Triclinic GeSSe from first principles

This crystal was derived from GeSSe (I212121; itself made from GeSe2 by substitution) by rearranging the S and Se atoms into a pattern of space group P1.

Method
PBEsol: plane-wave DFT (GPAW), gave the structure
PET-OMat-S+D3(BJ): machine-learned potential, relaxed for itself

Computing times, on virtual CPUs of a shared server
Method | k-points | One run
PBEsol (GPAW) | 4×4×3 | 1.8 min on 2 CPUs
PET-OMat-S+D3(BJ) | n/a | under 1 s on 1 CPU
One run is the wall time to compute the 12-atom cell from scratch, at fixed geometry with those k-points, plus any analysis of its bands, orbitals and charges, which differs between methods.

The formation energy's elemental references include the S8 molecule.

Structure
data_GeSSe
_symmetry_space_group_name_H-M 'P1'
_symmetry_Int_Tables_number 1
_cell_length_a 6.108
_cell_length_b 6.196
_cell_length_c 8.047
_cell_angle_alpha 89.32
_cell_angle_beta 89.44
_cell_angle_gamma 81.68
loop_
_atom_site_label
_atom_site_fract_x
_atom_site_fract_y
_atom_site_fract_z
S1 0.3854 0.6152 0.1333
S2 0.8762 0.123 0.6282
Se1 0.8791 0.1182 0.1287
Se2 0.3728 0.6296 0.6236
Ge1 0.751 0.4978 0.1315
Ge2 0.2417 0.0092 0.6193
Ge3 0.2478 0.4981 0.3717
Ge4 0.7534 0.0014 0.8711
S3 0.8831 0.617 0.3678
Se3 0.3698 0.1329 0.8734
S4 0.3609 0.1368 0.378
Se4 0.879 0.6208 0.8734

Properties
Property | PBEsol | PET-OMat-S+D3(BJ)
Band gap (eV) | 1.72 | n/a
Formation energy (eV/atom) | −0.284 | −0.327
Volume per atom (Å³) | 25.11 | 24.54
Bulk modulus (GPa) | n/a | 22
Harmonic-mean electron mass (m_e) | 0.728 | n/a
Harmonic-mean hole mass (m_e) | 0.49 | n/a

In PBEsol the gap is indirect; the valence edge is mainly Se p and S p; the conduction edge is mainly Ge s and Se p.

Stability
At 0 K, PET-OMat-S+D3(BJ) finds no imaginary vibration in a supercell of 48 atoms.